Relaxed structures: Ru3Ir

In Ru3Ir, every Ru atom was replaced by Mo, Ag or Pt. Each began in the structure of Ru3Ir, and the atoms and the lattice relaxed within its symmetry.

Ru3Ir (P-6m2), relaxed in RPBE (Quantum ESPRESSO):
{"group": "P-6m2", "cell": {"a": 2.743, "c": 8.691}, "sites": [["Ir", "1e", "2/3", "1/3", 0], ["Ru", "1f", "2/3", "1/3", 0.5], ["Ru", "2h", "1/3", "2/3", 0.2549]]}

Mo3Ir (P-6m2), unstable to distortion according to a learned potential, relaxed in PBEsol (our DFT code):
{"group": "P-6m2", "cell": {"a": 2.746, "c": 9.24}, "sites": [["Ir", "1e", "2/3", "1/3", 0], ["Mo", "1f", "2/3", "1/3", 0.5], ["Mo", "2h", "1/3", "2/3", 0.2393]]}

Mo3Ir (P-6m2), unstable to distortion according to a learned potential, relaxed in RPBE (Quantum ESPRESSO):
{"group": "P-6m2", "cell": {"a": 2.786, "c": 9.384}, "sites": [["Ir", "1e", "2/3", "1/3", 0], ["Mo", "1f", "2/3", "1/3", 0.5], ["Mo", "2h", "1/3", "2/3", 0.239]]}

Mo3Ir (P-6m2), unstable to distortion according to a learned potential, relaxed in r2SCAN (our DFT code):
{"group": "P-6m2", "cell": {"a": 2.756, "c": 9.338}, "sites": [["Ir", "1e", "2/3", "1/3", 0], ["Mo", "1f", "2/3", "1/3", 0.5], ["Mo", "2h", "1/3", "2/3", 0.2384]]}

Ag3Ir (P-6m2), relaxed in PBEsol (our DFT code):
{"group": "P-6m2", "cell": {"a": 2.766, "c": 9.537}, "sites": [["Ag", "1f", "2/3", "1/3", 0.5], ["Ag", "2h", "1/3", "2/3", 0.2472], ["Ir", "1e", "2/3", "1/3", 0]]}

Ag3Ir (P-6m2), relaxed in RPBE (Quantum ESPRESSO):
{"group": "P-6m2", "cell": {"a": 2.844, "c": 9.877}, "sites": [["Ag", "1f", "2/3", "1/3", 0.5], ["Ag", "2h", "1/3", "2/3", 0.2444], ["Ir", "1e", "2/3", "1/3", 0]]}

Ag3Ir (P-6m2), relaxed in r2SCAN (our DFT code):
{"group": "P-6m2", "cell": {"a": 2.784, "c": 9.669}, "sites": [["Ag", "1f", "2/3", "1/3", 0.5], ["Ag", "2h", "1/3", "2/3", 0.2469], ["Ir", "1e", "2/3", "1/3", 0]]}

Pt3Ir (P-6m2), relaxed in PBEsol (our DFT code):
{"group": "P-6m2", "cell": {"a": 2.734, "c": 9.195}, "sites": [["Ir", "1e", "2/3", "1/3", 0], ["Pt", "1f", "2/3", "1/3", 0.5], ["Pt", "2h", "1/3", "2/3", 0.2437]]}

Pt3Ir (P-6m2), relaxed in RPBE (Quantum ESPRESSO):
{"group": "P-6m2", "cell": {"a": 2.78, "c": 9.374}, "sites": [["Ir", "1e", "2/3", "1/3", 0], ["Pt", "1f", "2/3", "1/3", 0.5], ["Pt", "2h", "1/3", "2/3", 0.2433]]}

Pt3Ir (P-6m2), relaxed in r2SCAN (our DFT code):
{"group": "P-6m2", "cell": {"a": 2.743, "c": 9.276}, "sites": [["Ir", "1e", "2/3", "1/3", 0], ["Pt", "1f", "2/3", "1/3", 0.5], ["Pt", "2h", "1/3", "2/3", 0.2429]]}

Pt3Ir (P-6m2), held on the lattice of Ru3Ir, relaxed in PBEsol (our DFT code):
{"group": "P-6m2", "cell": {"a": 2.699, "c": 8.561}, "sites": [["Ir", "1e", "2/3", "1/3", 0], ["Pt", "1f", "2/3", "1/3", 0.5], ["Pt", "2h", "1/3", "2/3", 0.246]]}

Pt3Ir (P-6m2), held on the lattice of Ru3Ir, relaxed in RPBE (Quantum ESPRESSO):
{"group": "P-6m2", "cell": {"a": 2.743, "c": 8.691}, "sites": [["Ir", "1e", "2/3", "1/3", 0], ["Pt", "1f", "2/3", "1/3", 0.5], ["Pt", "2h", "1/3", "2/3", 0.2458]]}

Pt3Ir (P-6m2), held on the lattice of Ru3Ir, relaxed in r2SCAN (our DFT code):
{"group": "P-6m2", "cell": {"a": 2.71, "c": 8.592}, "sites": [["Ir", "1e", "2/3", "1/3", 0], ["Pt", "1f", "2/3", "1/3", 0.5], ["Pt", "2h", "1/3", "2/3", 0.2457]]}
